Trigonal Ga2B4N5Sb from first principles

This crystal was built from Ga2B4N5P (P3m1; itself made from BN by substitution) by replacing P by Sb.

r2SCAN+rVV10: meta-GGA DFT (our DFT code), gave the structure
HSE06: hybrid DFT (our DFT code), at the r2SCAN+rVV10 geometry
rVV10: plane-wave DFT (our DFT code), relaxed for itself

Computing times, on virtual CPUs of a shared AMD EPYC server
Method | k-points | One run
r2SCAN+rVV10 (our DFT code) | 13×13×2 | 52 s on 1 CPU
r2SCAN+rVV10 (VASP) | 13×13×2 | not given
rVV10 (our DFT code) | 13×13×2 | 32 s on 1 CPU
OFR2 (VASP) | 13×13×2 | not given
r2SCAN (VASP) | 13×13×2 | not given
HISS (our DFT code) | 7×7×1 | 68 s on 1 CPU
HSE06 (our DFT code) | 12×12×2 | 70 s on 4 CPUs
RPA@r2SCAN (VASP) | n/a | not given
One run is the wall time to compute the 12-atom cell from scratch, at fixed geometry with those k-points, plus any analysis of its bands, orbitals and charges, which differs between methods. The RPA's time for a cell covers about twenty starts of its program, on the primitive cell and several k-meshes, which count as one run.

An atom moved by 1.3 Å as the cell relaxed, so its bonds may not be those that it was built with. A machine-learned potential finds that this structure, once disturbed, distorts and gains at least 521 meV per atom. HSE06 tends to make a metal's bands too wide and its moments too large, so a GGA is often nearer to measurement. The density of states is a broadened average over interpolated bands, and can be 20% or more from the value at the Fermi level itself.

Method | Formation energy (eV/atom) | Volume per atom (Å³) | Density of states within 0.4 eV of E_F (states/eV per atom)
r2SCAN+rVV10 | 0.172 | 10.97 | 0.17
HSE06 | n/a | n/a | 0.13
rVV10 | 0.268 | 11.41 | 0.19

It has no band gap in r2SCAN+rVV10. It has none in HSE06 either.

In r2SCAN+rVV10 it is unstable against its elements. The RPA's numerical error is about 5 meV per atom in a crystal with a clear gap and 15 in one without, or at times three times that, so it doesn't resolve smaller differences. In RPA@r2SCAN (VASP), at the r2SCAN+rVV10 geometry, this crystal's formation energy from the elements is 0.254 eV/atom.

The crystal is trigonal (P3m1). Its primitive cell in POSCAR format:
Ga2B4N5Sb
1.0
2.6975 0 0
-1.3487 2.3361 0
0 0 20.8969
B N Sb Ga
4 5 1 2
Direct
0 0 0.3219
0 0 0.575
0 0 0.4172
0 0 0.7343
0.6667 0.3333 0.1045
0.6667 0.3333 0.4242
0.3333 0.6667 0.5748
0.6667 0.3333 0.734
0.3333 0.6667 0.9834
0.3333 0.6667 0.1796
0 0 0.0397
0 0 0.9113